Relaxed structures: La2RhSi3

One point defect at a time was put into La2RhSi3: Rh vacancy; Si-on-Rh antisite; N interstitial. The perfect cell has 24 atoms. Its lattice was held, and the atoms relaxed.

La2RhSi3 (P6/mmm), relaxed in r2SCAN+SOC:
{"group": "P6/mmm", "cell": {"a": 8.293, "c": 4.37}, "sites": [["La", "1b", 0, 0, 0.5], ["La", "3g", 0, 0.5, 0.5], ["Rh", "2c", "1/3", "2/3", 0], ["Si", "6l", 0.1667, 0.3334, 0]]}

A neutral Rh vacancy in La2RhSi3 (P6/mmm), 24-atom cell, relaxed in r2SCAN:
{"group": "P-6m2", "cell": {"a": 8.292, "c": 8.743}, "sites": [["La", "2i", "2/3", "1/3", 0.2499], ["La", "6n", 0.1674, 0.3347, 0.2499], ["Rh", "1b", 0, 0, 0.5], ["Rh", "1c", "1/3", "2/3", 0], ["Rh", "1d", "1/3", "2/3", 0.5], ["Si", "3j", 0.3387, 0.1694, 0], ["Si", "3j", 0.5003, 0.0006, 0], ["Si", "3k", 0.0012, 0.5006, 0.5], ["Si", "3k", 0.3318, 0.1659, 0.5]]}

A neutral Rh vacancy in La2RhSi3 (P6/mmm), 24-atom cell, relaxed in PBEsol:
{"group": "P-6m2", "cell": {"a": 8.245, "c": 8.539}, "sites": [["La", "2i", "2/3", "1/3", 0.2495], ["La", "6n", 0.1677, 0.3355, 0.2499], ["Rh", "1b", 0, 0, 0.5], ["Rh", "1c", "1/3", "2/3", 0], ["Rh", "1d", "1/3", "2/3", 0.5], ["Si", "3j", 0.3352, 0.1676, 0], ["Si", "3j", 0.5007, 0.0013, 0], ["Si", "3k", 0.0004, 0.5002, 0.5], ["Si", "3k", 0.332, 0.166, 0.5]]}

A neutral Rh vacancy in La2RhSi3 (P6/mmm), 24-atom cell, relaxed in r2SCAN+SOC:
{"group": "P-6m2", "cell": {"a": 8.293, "c": 8.74}, "sites": [["La", "2i", "2/3", "1/3", 0.2498], ["La", "6n", 0.1673, 0.3347, 0.2499], ["Rh", "1b", 0, 0, 0.5], ["Rh", "1c", "1/3", "2/3", 0], ["Rh", "1d", "1/3", "2/3", 0.5], ["Si", "3j", 0.3387, 0.1693, 0], ["Si", "3j", 0.5003, 0.0006, 0], ["Si", "3k", 0.0012, 0.5006, 0.5], ["Si", "3k", 0.3317, 0.1659, 0.5]]}

A neutral Si-on-Rh antisite in La2RhSi3 (P6/mmm), 24-atom cell, relaxed in r2SCAN:
{"group": "P-6m2", "cell": {"a": 8.292, "c": 8.743}, "sites": [["La", "2i", "2/3", "1/3", 0.2509], ["La", "6n", 0.1671, 0.3342, 0.2524], ["Rh", "1b", 0, 0, 0.5], ["Rh", "1c", "1/3", "2/3", 0], ["Rh", "1d", "1/3", "2/3", 0.5], ["Si", "1a", 0, 0, 0], ["Si", "3j", 0.0049, 0.5025, 0], ["Si", "3j", 0.341, 0.1705, 0], ["Si", "3k", 0.0005, 0.5003, 0.5], ["Si", "3k", 0.3315, 0.1658, 0.5]]}

A neutral Si-on-Rh antisite in La2RhSi3 (P6/mmm), 24-atom cell, relaxed in PBEsol:
{"group": "P-6m2", "cell": {"a": 8.245, "c": 8.539}, "sites": [["La", "2i", "2/3", "1/3", 0.2506], ["La", "6n", 0.1673, 0.3347, 0.2521], ["Rh", "1b", 0, 0, 0.5], ["Rh", "1c", "1/3", "2/3", 0], ["Rh", "1d", "1/3", "2/3", 0.5], ["Si", "1a", 0, 0, 0], ["Si", "3j", 0.0044, 0.5022, 0], ["Si", "3j", 0.3393, 0.1696, 0], ["Si", "3k", 0.0001, 0.5, 0.5], ["Si", "3k", 0.3318, 0.1659, 0.5]]}

A neutral Si-on-Rh antisite in La2RhSi3 (P6/mmm), 24-atom cell, relaxed in r2SCAN+SOC:
{"group": "P-6m2", "cell": {"a": 8.293, "c": 8.74}, "sites": [["La", "2i", "2/3", "1/3", 0.2509], ["La", "6n", 0.1671, 0.3342, 0.2524], ["Rh", "1b", 0, 0, 0.5], ["Rh", "1c", "1/3", "2/3", 0], ["Rh", "1d", "1/3", "2/3", 0.5], ["Si", "1a", 0, 0, 0], ["Si", "3j", 0.005, 0.5025, 0], ["Si", "3j", 0.341, 0.1705, 0], ["Si", "3k", 0.0005, 0.5003, 0.5], ["Si", "3k", 0.3315, 0.1658, 0.5]]}

A neutral N interstitial in La2RhSi3 (P6/mmm), 24-atom cell, relaxed in r2SCAN:
{"group": "Amm2", "cell": {"a": 8.743, "b": 8.292, "c": 14.363}, "sites": [["La", "2a", 0, 0, 0.5015], ["La", "2a", 0, 0, 0.9978], ["La", "2b", 0.5, 0, 0.5026], ["La", "2b", 0.5, 0, 0.9999], ["La", "4d", 0, 0.2393, 0.7531], ["La", "4e", 0.5, 0.2487, 0.2507], ["N", "2a", 0, 0, 0.1747], ["Rh", "4c", 0.2465, 0, 0.6682], ["Rh", "4c", 0.2677, 0, 0.3326], ["Si", "4c", 0.2126, 0, 0.1705], ["Si", "4c", 0.2608, 0, 0.8351], ["Si", "8f", 0.2446, 0.2477, 0.417], ["Si", "8f", 0.2598, 0.2478, 0.5836]]}

A neutral N interstitial in La2RhSi3 (P6/mmm), 24-atom cell, relaxed in PBEsol:
{"group": "Amm2", "cell": {"a": 8.539, "b": 8.245, "c": 14.281}, "sites": [["La", "2a", 0, 0, 0.5011], ["La", "2a", 0, 0, 0.9983], ["La", "2b", 0.5, 0, 0.0008], ["La", "2b", 0.5, 0, 0.502], ["La", "4d", 0, 0.2403, 0.7527], ["La", "4e", 0.5, 0.2495, 0.75], ["N", "2a", 0, 0, 0.1748], ["Rh", "4c", 0.2466, 0, 0.6685], ["Rh", "4c", 0.2708, 0, 0.3332], ["Si", "4c", 0.2171, 0, 0.1704], ["Si", "4c", 0.2601, 0, 0.8356], ["Si", "8f", 0.2446, 0.2481, 0.4171], ["Si", "8f", 0.2602, 0.2476, 0.5833]]}

A neutral N interstitial in La2RhSi3 (P6/mmm), 24-atom cell, relaxed in r2SCAN+SOC:
{"group": "Amm2", "cell": {"a": 8.74, "b": 8.293, "c": 14.364}, "sites": [["La", "2a", 0, 0, 0.5027], ["La", "2a", 0, 0, 0.9998], ["La", "2b", 0.5, 0, 0.5016], ["La", "2b", 0.5, 0, 0.9977], ["La", "4d", 0, 0.2487, 0.2508], ["La", "4e", 0.5, 0.2394, 0.7531], ["N", "2b", 0.5, 0, 0.1745], ["Rh", "4c", 0.2325, 0, 0.3327], ["Rh", "4c", 0.2535, 0, 0.6682], ["Si", "4c", 0.2393, 0, 0.8351], ["Si", "4c", 0.2872, 0, 0.1705], ["Si", "8f", 0.24, 0.2479, 0.5836], ["Si", "8f", 0.2553, 0.2478, 0.417]]}
